Relaxed structures: LaPdTl

One point defect at a time was put into LaPdTl: La-on-Pd antisite (9-fold site); N interstitial. The perfect cell has 27 atoms. Its lattice was held, and the atoms relaxed.

LaPdTl (P31m), relaxed in r2SCAN:
{"group": "P31m", "cell": {"a": 7.995, "c": 4.001}, "sites": [["La", "3c", 0, 0.5912, 0.0001], ["Pd", "1a", 0, 0, 0.9998], ["Pd", "2b", "1/3", "2/3", 0.5], ["Tl", "3c", 0, 0.2575, 0.4999]]}

LaPdTl (P31m), relaxed in PBEsol:
{"group": "P31m", "cell": {"a": 7.891, "c": 3.961}, "sites": [["La", "3c", 0, 0.4085, 0], ["Pd", "1a", 0, 0, 0.0001], ["Pd", "2b", "1/3", "2/3", 0.4999], ["Tl", "3c", 0, 0.7421, 0.5001]]}

A neutral La-on-Pd antisite (9-fold site) in LaPdTl (P31m), 27-atom cell, relaxed in r2SCAN:
{"group": "R3", "cell": {"a": 13.849, "c": 12.004}, "sites": [["La", "3a", 0, 0, 0.5451], ["La", "9b", 0.0598, 0.8695, 0.997], ["La", "9b", 0.0605, 0.8595, 0.329], ["La", "9b", 0.07, 0.852, 0.6746], ["Pd", "3a", 0, 0, 0.1721], ["Pd", "3a", 0, 0, 0.8197], ["Pd", "9b", 0.0006, 0.6687, 0.1665], ["Pd", "9b", 0.0084, 0.3408, 0.6633], ["Tl", "9b", 0.1645, 0.4133, 0.1639], ["Tl", "9b", 0.1717, 0.4245, 0.8357], ["Tl", "9b", 0.1732, 0.422, 0.4911]]}

A neutral La-on-Pd antisite (9-fold site) in LaPdTl (P31m), 27-atom cell, relaxed in PBEsol:
{"group": "R3", "cell": {"a": 13.667, "c": 11.883}, "sites": [["La", "3a", 0, 0, 0.5431], ["La", "9b", 0.0595, 0.8687, 0.9965], ["La", "9b", 0.0604, 0.8601, 0.3299], ["La", "9b", 0.0692, 0.8533, 0.6735], ["Pd", "3a", 0, 0, 0.1715], ["Pd", "3a", 0, 0, 0.821], ["Pd", "9b", 0.0003, 0.6689, 0.1663], ["Pd", "9b", 0.0077, 0.3404, 0.6637], ["Tl", "9b", 0.1648, 0.412, 0.1647], ["Tl", "9b", 0.1723, 0.4242, 0.8352], ["Tl", "9b", 0.1729, 0.4215, 0.4916]]}

A neutral N interstitial in LaPdTl (P31m), 27-atom cell, relaxed in r2SCAN:
{"group": "R3", "cell": {"a": 13.849, "c": 12.004}, "sites": [["La", "9b", 0.0582, 0.1868, 0.9988], ["La", "9b", 0.0608, 0.1965, 0.3336], ["La", "9b", 0.0623, 0.1992, 0.66], ["N", "3a", 0, 0, 0.9968], ["Pd", "3a", 0, 0, 0.1861], ["Pd", "3a", 0, 0, 0.4991], ["Pd", "3a", 0, 0, 0.808], ["Pd", "9b", 0.0003, 0.335, 0.1642], ["Pd", "9b", 0.0071, 0.67, 0.664], ["Tl", "9b", 0.1686, 0.7525, 0.1637], ["Tl", "9b", 0.1699, 0.7542, 0.8371], ["Tl", "9b", 0.171, 0.7512, 0.4913]]}

A neutral N interstitial in LaPdTl (P31m), 27-atom cell, relaxed in PBEsol:
{"group": "R3", "cell": {"a": 13.667, "c": 11.883}, "sites": [["La", "9b", 0.0591, 0.1891, 0.9987], ["La", "9b", 0.0615, 0.1978, 0.3333], ["La", "9b", 0.0626, 0.1998, 0.6601], ["N", "3a", 0, 0, 0.9972], ["Pd", "3a", 0, 0, 0.1848], ["Pd", "3a", 0, 0, 0.4983], ["Pd", "3a", 0, 0, 0.8099], ["Pd", "9b", 0.0005, 0.3351, 0.1642], ["Pd", "9b", 0.0062, 0.67, 0.664], ["Tl", "9b", 0.1695, 0.7524, 0.1634], ["Tl", "9b", 0.1707, 0.754, 0.8365], ["Tl", "9b", 0.1718, 0.7511, 0.4922]]}
